Ag3Sc2InSe6 (C2/m)

This crystal was built from AgAlSe2 (R-3m) by replacing Al by Sc, then replacing 33.3% of the Sc by In in an ordered pattern.

Structure relaxed by HSE06 in our DFT code. Relaxed separately: r2SCAN (our DFT code) and the machine-learned potential PET-OMat-S.

Computing times, on virtual CPUs of a shared AMD EPYC server
Method | k-points | One run
HSE06 (our DFT code) | 6×6×4 | 69 s on 12 CPUs
HSE06 (VASP) | 3×3×2 | not given
r2SCAN (our DFT code) | 6×6×4 | 93 s on 2 CPUs
r2SCAN+SOC (our DFT code) | 6×6×4 | 74 s on 6 CPUs
RS-DDH (our DFT code) | 3×3×3 | 86 s on 2 CPUs
PET-OMat-S | n/a | under 1 s on 1 CPU
One run is the wall time to compute the 12-atom cell from scratch, at fixed geometry with those k-points, plus any analysis of its bands, orbitals and charges, which differs between methods. One run of RS-DDH (our DFT code) leaves out the run for its permittivity. Semilocal runs correct the energies, forces and stresses of HSE06 (VASP) for a coarse k-mesh, and a single run's time leaves them out.

The crystal is monoclinic (C2/m). Its primitive cell in fractional coordinates:
a, b, c = 6.935, 6.936, 8.178 Å; α, β, γ = 73.54°, 98.15°, 120°
In 0 0.5 0.5
Sc 0.3333 0.1667 0.5
Sc 0.6667 0.8333 0.5
Se 0.3367 0.5616 0.3153
Se 0.6633 0.2249 0.3153
Se 0 0.8987 0.3153
Se 0.3367 0.7751 0.6847
Se 0.6633 0.4384 0.6847
Se 0 0.1013 0.6847
Ag 0 0 0
Ag 0.3325 0.6663 0
Ag 0.6675 0.3337 0

Property | HSE06 | r2SCAN | PET-OMat-S
Band gap (eV) | 1.90 | 1.30 | n/a
Formation energy (eV/atom) | −0.980 | −0.950 | −0.803
Volume per atom (Å³) | 27.23 | 26.93 | 27.71
Bulk modulus (GPa) | n/a | n/a | 45
Harmonic-mean electron mass (m_e) | n/a | 0.616 | n/a
Harmonic-mean hole mass (m_e) | n/a | 0.45 | n/a

In HSE06 the gap is indirect; the valence edge is mainly Se p; the conduction edge is mainly Sc d and In s. PBEsol in our DFT code disagrees on the band gap, giving 0.81 eV. SCAN+rVV10 in the program VASP has no result, as its relaxation didn't settle in 14 steps.

At 0 K, PBEsol in our DFT code finds a vibration that is very soft or unstable. Its HSE06 energy of mixing from AgScSe2 and AgInSe2 in the R-3m structure is +16 meV/atom.